Relaxed structures: Ta6Co12AsP11

A second As atom was put on P sites at different distances from the first, in As-doped TaCo2P2. All runs used one cell of 30 atoms, in which the atoms and the lattice relaxed.

Ta6Co12AsP11 (P31m), relaxed in r2SCAN:
{"group": "P31m", "cell": {"a": 6.237, "c": 11.663}, "sites": [["As", "1a", 0, 0, 0.6305], ["Co", "1a", 0, 0, 0.3208], ["Co", "1a", 0, 0, 0.8265], ["Co", "2b", "1/3", "2/3", 0.3191], ["Co", "2b", "1/3", "2/3", 0.8222], ["Co", "3c", 0, 0.6552, 0.6818], ["Co", "3c", 0, 0.6671, 0.1786], ["P", "1a", 0, 0, 0.1322], ["P", "2b", "1/3", "2/3", 0.1315], ["P", "2b", "1/3", "2/3", 0.6314], ["P", "3c", 0, 0.6659, 0.8694], ["P", "3c", 0, 0.668, 0.3666], ["Ta", "3c", 0, 0.3331, 0.0007], ["Ta", "3c", 0, 0.3438, 0.4968]]}

Ta6Co12AsP11 (P31m), relaxed in PBEsol:
{"group": "P31m", "cell": {"a": 6.217, "c": 11.615}, "sites": [["As", "1a", 0, 0, 0.3697], ["Co", "1a", 0, 0, 0.1735], ["Co", "1a", 0, 0, 0.6789], ["Co", "2b", "1/3", "2/3", 0.1775], ["Co", "2b", "1/3", "2/3", 0.6805], ["Co", "3c", 0, 0.333, 0.8217], ["Co", "3c", 0, 0.3446, 0.3185], ["P", "1a", 0, 0, 0.8679], ["P", "2b", "1/3", "2/3", 0.3688], ["P", "2b", "1/3", "2/3", 0.8686], ["P", "3c", 0, 0.332, 0.6332], ["P", "3c", 0, 0.3341, 0.1305], ["Ta", "3c", 0, 0.6566, 0.5031], ["Ta", "3c", 0, 0.667, 0.9994]]}

Ta3Co6AsP5 (C2/m), close pair, relaxed in r2SCAN:
{"group": "C2/m", "cell": {"a": 6.27, "b": 10.851, "c": 11.677, "beta": 90.16}, "sites": [["As", "4i", 0.1654, 0.5, 0.6201], ["Co", "4i", 0.1655, 0.5, 0.9282], ["Co", "4i", 0.1813, 0.5, 0.4248], ["Co", "8j", 0.1617, 0.172, 0.4304], ["Co", "8j", 0.1667, 0.1666, 0.93], ["P", "4i", 0.1663, 0.5, 0.1163], ["P", "8j", 0.1651, 0.1677, 0.6201], ["P", "8j", 0.1676, 0.1659, 0.1171], ["Ta", "4i", 0.0091, 0, 0.754], ["Ta", "8j", 0.0065, 0.3284, 0.2463]]}

Ta3Co6AsP5 (C2/m), close pair, relaxed in PBEsol:
{"group": "C2/m", "cell": {"a": 6.25, "b": 10.814, "c": 11.627, "beta": 90.16}, "sites": [["As", "4i", 0.1653, 0.5, 0.6203], ["Co", "4i", 0.1656, 0.5, 0.9278], ["Co", "4i", 0.1811, 0.5, 0.4247], ["Co", "8j", 0.1618, 0.1719, 0.4301], ["Co", "8j", 0.1666, 0.1667, 0.9296], ["P", "4i", 0.1663, 0.5, 0.1164], ["P", "8j", 0.1651, 0.1677, 0.6202], ["P", "8j", 0.1677, 0.1659, 0.1173], ["Ta", "4i", 0.0088, 0, 0.7538], ["Ta", "8j", 0.0064, 0.3286, 0.2464]]}

Ta3Co6AsP5 (P31m), middle pair, relaxed in r2SCAN:
{"group": "P31m", "cell": {"a": 6.267, "c": 5.839}, "sites": [["As", "1a", 0, 0, 0.7382], ["Co", "1a", 0, 0, 0.3456], ["Co", "2b", "1/3", "2/3", 0.3588], ["Co", "3c", 0, 0.6556, 0.6384], ["P", "2b", "1/3", "2/3", 0.7379], ["P", "3c", 0, 0.6671, 0.2642], ["Ta", "3c", 0, 0.3437, 0.005]]}

Ta3Co6AsP5 (P31m), middle pair, relaxed in PBEsol:
{"group": "P31m", "cell": {"a": 6.246, "c": 5.815}, "sites": [["As", "1a", 0, 0, 0.7386], ["Co", "1a", 0, 0, 0.3454], ["Co", "2b", "1/3", "2/3", 0.358], ["Co", "3c", 0, 0.6558, 0.6392], ["P", "2b", "1/3", "2/3", 0.7382], ["P", "3c", 0, 0.6672, 0.2639], ["Ta", "3c", 0, 0.3433, 0.0048]]}

Ta3Co6AsP5 (P31c), far pair, relaxed in r2SCAN:
{"group": "P31c", "cell": {"a": 6.265, "c": 11.686}, "sites": [["As", "2b", "1/3", "2/3", 0.13], ["Co", "2a", 0, 0, 0.3206], ["Co", "2b", "1/3", "2/3", 0.3249], ["Co", "2b", "1/3", "2/3", 0.8225], ["Co", "6c", 0.0118, 0.678, 0.6809], ["P", "2a", 0, 0, 0.1311], ["P", "2b", "1/3", "2/3", 0.6317], ["P", "6c", 0.0021, 0.6675, 0.8679], ["Ta", "6c", 0.0109, 0.3334, 0.4975]]}

Ta3Co6AsP5 (P31c), far pair, relaxed in PBEsol:
{"group": "P31c", "cell": {"a": 6.244, "c": 11.636}, "sites": [["As", "2b", "1/3", "2/3", 0.8702], ["Co", "2a", 0, 0, 0.179], ["Co", "2b", "1/3", "2/3", 0.1773], ["Co", "2b", "1/3", "2/3", 0.6749], ["Co", "6c", 0.0115, 0.3337, 0.3194], ["P", "2a", 0, 0, 0.369], ["P", "2b", "1/3", "2/3", 0.3685], ["P", "6c", 0.0021, 0.3347, 0.1319], ["Ta", "6c", 0.0104, 0.677, 0.5024]]}
